Relaxed structures: CdHgSTe

One point defect at a time was put into CdHgSTe: S vacancy; Hg-on-S antisite; Hg vacancy. The perfect cell has 32 atoms. Its lattice was held, and the atoms relaxed.

CdHgSTe (I212121), relaxed in r2SCAN:
{"group": "I2_12_12_1", "cell": {"a": 6.244, "b": 6.254, "c": 12.412}, "sites": [["Cd", "4c", 0, 0.25, 0.1457], ["Hg", "4c", 0, 0.25, 0.6322], ["S", "4a", 0.2489, 0.5, 0.75], ["Te", "4b", 0.25, 0.0106, 0]]}

CdHgSTe (I212121), relaxed in PBEsol:
{"group": "I2_12_12_1", "cell": {"a": 6.171, "b": 6.184, "c": 12.342}, "sites": [["Cd", "4c", 0, 0.25, 0.1449], ["Hg", "4c", 0, 0.25, 0.6337], ["S", "4a", 0.2485, 0.5, 0.75], ["Te", "4b", 0.25, 0.0098, 0]]}

A neutral S vacancy in CdHgSTe (I212121), 32-atom cell, relaxed in r2SCAN:
{"group": "C2", "cell": {"a": 12.509, "b": 12.489, "c": 13.899, "beta": 116.74}, "sites": [["Cd", "4c", 0.0616, 0.3793, 0.3874], ["Cd", "4c", 0.0699, 0.1275, 0.8837], ["Cd", "4c", 0.0848, 0.8856, 0.3991], ["Cd", "4c", 0.101, 0.5866, 0.8562], ["Hg", "4c", 0.114, 0.8419, 0.0788], ["Hg", "4c", 0.1754, 0.1365, 0.621], ["Hg", "4c", 0.1759, 0.376, 0.1047], ["Hg", "4c", 0.1871, 0.6322, 0.6147], ["S", "2a", 0, 0.2473, 0], ["S", "2b", 0, 0.0072, 0.5], ["S", "2b", 0, 0.5056, 0.5], ["S", "4c", 0.2357, 0.9924, 0.9964], ["S", "4c", 0.2401, 0.2553, 0.4977], ["Te", "4c", 0.1189, 0.7617, 0.7437], ["Te", "4c", 0.1264, 0.0008, 0.2471], ["Te", "4c", 0.1264, 0.5011, 0.2503], ["Te", "4c", 0.1484, 0.2676, 0.7705]]}

A neutral S vacancy in CdHgSTe (I212121), 32-atom cell, relaxed in PBEsol:
{"group": "C2", "cell": {"a": 12.369, "b": 12.342, "c": 13.805, "beta": 116.61}, "sites": [["Cd", "4c", 0.0606, 0.3783, 0.3864], ["Cd", "4c", 0.0698, 0.1277, 0.883], ["Cd", "4c", 0.0846, 0.8854, 0.3987], ["Cd", "4c", 0.1006, 0.5863, 0.8559], ["Hg", "4c", 0.1153, 0.847, 0.0781], ["Hg", "4c", 0.1758, 0.3754, 0.1047], ["Hg", "4c", 0.1759, 0.1363, 0.6203], ["Hg", "4c", 0.1856, 0.6315, 0.6134], ["S", "2a", 0, 0.2468, 0], ["S", "2b", 0, 0.0074, 0.5], ["S", "2b", 0, 0.5053, 0.5], ["S", "4c", 0.2354, 0.9917, 0.9967], ["S", "4c", 0.2402, 0.2548, 0.4975], ["Te", "4c", 0.1191, 0.7618, 0.7434], ["Te", "4c", 0.1269, 0.0005, 0.247], ["Te", "4c", 0.1272, 0.5004, 0.2507], ["Te", "4c", 0.1494, 0.2679, 0.7707]]}

A neutral Hg-on-S antisite in CdHgSTe (I212121), 32-atom cell, relaxed in r2SCAN:
32
Lattice="-6.2443 -6.2543 0 -6.2443 6.2543 0 -6.2443 0 -12.4123" pbc="T T T"
Te -14.16 -2.988 -12.388
Te -13.768 2.714 -12.244
Hg -9.043 -1.649 -10.961
Hg -16.256 -1.701 -10.923
Cd -12.619 -4.58 -10.632
Cd -12.116 1.091 -10.26
S -10.921 -3.047 -9.46
Hg -14.633 0 -9.309
S -7.779 0 -9.309
S -10.921 3.047 -9.159
Cd -12.116 -1.091 -8.359
Cd -6.375 -1.674 -7.987
Hg -10.012 -4.554 -7.695
Hg -9.043 1.649 -7.658
Te -7.524 3.54 -6.374
Te -7.916 -3.266 -6.231
Te -10.725 0.022 -6.155
Te -4.928 -0.163 -6.066
Hg -12.42 1.545 -4.534
Hg -6.35 1.727 -4.53
Cd -9.31 4.677 -4.477
Cd -9.263 -1.593 -4.377
S -10.885 -3.127 -3.103
S -14.01 -0.041 -3.123
S -7.766 0.041 -3.083
S -10.849 3.127 -3.103
Cd -3.019 1.593 -1.829
Hg -6.175 -1.545 -1.672
Cd -9.31 1.577 -1.729
Hg -6.35 4.527 -1.676
Te -4.481 -0.022 -0.052
Te -11.172 0.163 -0.14

A neutral Hg-on-S antisite in CdHgSTe (I212121), 32-atom cell, relaxed in PBEsol:
32
Lattice="-6.1711 -6.1843 0 -6.1711 6.1843 0 -6.1711 0 -12.3423" pbc="T T T"
Te -13.96 -2.987 -12.338
Te -13.606 2.686 -12.167
Hg -15.997 -1.725 -10.884
Hg -8.979 -1.666 -10.851
Cd -12.46 -4.556 -10.562
Cd -12.001 1.08 -10.225
S -10.804 -3.01 -9.39
Hg -14.472 0 -9.257
S -7.715 0 -9.257
S -10.804 3.01 -9.124
Cd -12.001 -1.08 -8.288
Cd -6.289 -1.628 -7.951
Hg -8.979 1.666 -7.662
Hg -9.826 -4.46 -7.629
Te -7.435 3.499 -6.346
Te -7.788 -3.198 -6.176
Te -4.848 -0.152 -6.05
Te -10.606 0.032 -6.129
Hg -12.281 1.504 -4.478
Hg -6.263 1.7 -4.516
Cd -9.202 4.615 -4.462
Cd -9.173 -1.567 -4.356
S -10.768 -3.092 -3.086
S -7.68 0.05 -3.076
S -10.733 3.092 -3.086
S -7.68 6.134 -3.095
Cd -3.002 1.567 -1.816
Hg -6.109 -1.504 -1.694
Cd -9.202 1.569 -1.709
Hg -6.263 4.484 -1.655
Te -11.019 0.152 -0.121
Te -4.435 -0.032 -0.043

A neutral Hg vacancy in CdHgSTe (I212121), 32-atom cell, relaxed in r2SCAN:
31
Lattice="-6.2443 -6.2543 0 -6.2443 6.2543 0 -6.2443 0 -12.4123" pbc="T T T"
Hg -15.611 -1.564 -10.817
Hg -9.366 -1.564 -10.694
Cd -12.489 -4.691 -10.577
Cd -12.489 1.564 -10.61
S -10.914 -3.14 -9.275
S -14.058 -0.03 -9.301
S -7.819 0.013 -9.275
S -10.919 3.157 -9.301
Cd -12.553 -1.64 -7.945
Cd -6.179 -1.487 -7.945
Hg -9.415 -4.862 -7.784
Hg -9.318 1.735 -7.784
Te -7.805 -3.096 -6.239
Te -10.927 -0.031 -6.239
Te -4.898 0.143 -6.033
Te -7.59 2.984 -6.033
Hg -12.489 1.564 -4.477
Cd -9.366 4.691 -4.537
Cd -9.366 -1.564 -4.367
S -10.916 -3.164 -3.223
S -7.817 0.037 -3.223
S -4.693 -3.091 -3.103
S -7.796 6.218 -3.103
Cd -9.332 1.543 -1.875
Cd -3.156 1.585 -1.875
Hg -6.395 -1.418 -1.757
Hg -6.094 4.546 -1.757
Te -7.78 -3.197 -0.027
Te -4.682 0.033 -0.01
Te -10.953 0.07 -0.027
Te -7.807 3.095 -0.01

A neutral Hg vacancy in CdHgSTe (I212121), 32-atom cell, relaxed in PBEsol:
31
Lattice="-6.1711 -6.1843 0 -6.1711 6.1843 0 -6.1711 0 -12.3423" pbc="T T T"
Hg -15.428 -1.546 -10.725
Hg -9.257 -1.546 -10.642
Cd -12.342 -4.638 -10.542
Cd -12.342 1.546 -10.535
S -10.79 -3.102 -9.229
S -13.905 -0.028 -9.226
S -7.723 0.01 -9.229
S -10.779 3.121 -9.226
Cd -12.417 -1.631 -7.878
Cd -6.096 -1.461 -7.878
Hg -9.333 -4.783 -7.749
Hg -9.181 1.691 -7.749
Te -7.722 -3.056 -6.201
Te -10.791 -0.036 -6.201
Te -4.872 0.18 -5.97
Te -7.471 2.912 -5.97
Hg -12.342 1.546 -4.464
Cd -9.257 4.638 -4.54
Cd -9.257 -1.546 -4.331
S -10.815 -3.136 -3.224
S -7.698 0.044 -3.224
S -4.631 -3.062 -3.092
S -7.711 6.154 -3.092
Cd -9.21 1.513 -1.86
Cd -3.132 1.579 -1.86
Hg -6.291 -1.426 -1.771
Hg -6.051 4.518 -1.771
Te -7.695 -3.15 -0.035
Te -4.634 0.037 -0.008
Te -10.819 0.058 -0.035
Te -7.708 3.055 -0.008
